Relaxed structures: MnCo2Al

In MnCo2Al, one Co atom in 16 was replaced by Fe or Ir. All runs used one cell of 32 atoms, in which the atoms and the lattice relaxed.

MnCo2Al (Fm-3m), spin-polarized, relaxed in BEEF-vdW (VASP):
{"group": "Fm-3m", "cell": {"a": 5.708}, "sites": [["Al", "4b", 0, 0, 0.5], ["Co", "8c", 0.25, 0.25, 0.25], ["Mn", "4a", 0, 0, 0]]}

Fe substituting for Co in MnCo2Al (Fm-3m), 1 in 16, spin-polarized, relaxed in PBEsol (our DFT code) (doubtful):
{"group": "F-43m", "cell": {"a": 11.25}, "sites": [["Al", "16e", 0.1249, 0.1249, 0.3751], ["Al", "16e", 0.126, 0.126, 0.874], ["Co", "4b", 0, 0, 0.5], ["Co", "4c", 0.25, 0.25, 0.25], ["Co", "4d", 0.25, 0.25, 0.75], ["Co", "24f", 0, 0, 0.2493], ["Co", "24g", 0.0005, 0.25, 0.25], ["Fe", "4a", 0, 0, 0], ["Mn", "16e", 0.1248, 0.1248, 0.1248], ["Mn", "16e", 0.1248, 0.1248, 0.6248]]}

Fe substituting for Co in MnCo2Al (Fm-3m), 1 in 16, spin-polarized, relaxed in BEEF-vdW (VASP) (doubtful):
{"group": "F-43m", "cell": {"a": 11.426}, "sites": [["Al", "16e", 0.1247, 0.1247, 0.3753], ["Al", "16e", 0.1265, 0.1265, 0.8735], ["Co", "4b", 0, 0, 0.5], ["Co", "4c", 0.25, 0.25, 0.25], ["Co", "4d", 0.25, 0.25, 0.75], ["Co", "24f", 0, 0, 0.249], ["Co", "24g", 0.0006, 0.25, 0.25], ["Fe", "4a", 0, 0, 0], ["Mn", "16e", 0.1248, 0.1248, 0.6248], ["Mn", "16e", 0.1253, 0.1253, 0.1253]]}

Ir substituting for Co in MnCo2Al (Fm-3m), 1 in 16, spin-polarized, relaxed in PBEsol (our DFT code):
{"group": "F-43m", "cell": {"a": 11.305}, "sites": [["Al", "16e", 0.1243, 0.1243, 0.3757], ["Al", "16e", 0.128, 0.128, 0.872], ["Co", "4b", 0, 0, 0.5], ["Co", "4c", 0.25, 0.25, 0.25], ["Co", "4d", 0.25, 0.25, 0.75], ["Co", "24f", 0, 0, 0.2497], ["Co", "24g", 0.0004, 0.25, 0.25], ["Ir", "4a", 0, 0, 0], ["Mn", "16e", 0.1247, 0.1247, 0.6247], ["Mn", "16e", 0.1282, 0.1282, 0.1282]]}

Ir substituting for Co in MnCo2Al (Fm-3m), 1 in 16, spin-polarized, relaxed in BEEF-vdW (VASP):
{"group": "F-43m", "cell": {"a": 11.472}, "sites": [["Al", "16e", 0.1243, 0.1243, 0.3757], ["Al", "16e", 0.1278, 0.1278, 0.8722], ["Co", "4b", 0, 0, 0.5], ["Co", "4c", 0.25, 0.25, 0.25], ["Co", "4d", 0.25, 0.25, 0.75], ["Co", "24f", 0, 0, 0.2499], ["Co", "24g", 0.0004, 0.25, 0.25], ["Ir", "4a", 0, 0, 0], ["Mn", "16e", 0.1247, 0.1247, 0.6247], ["Mn", "16e", 0.1281, 0.1281, 0.1281]]}
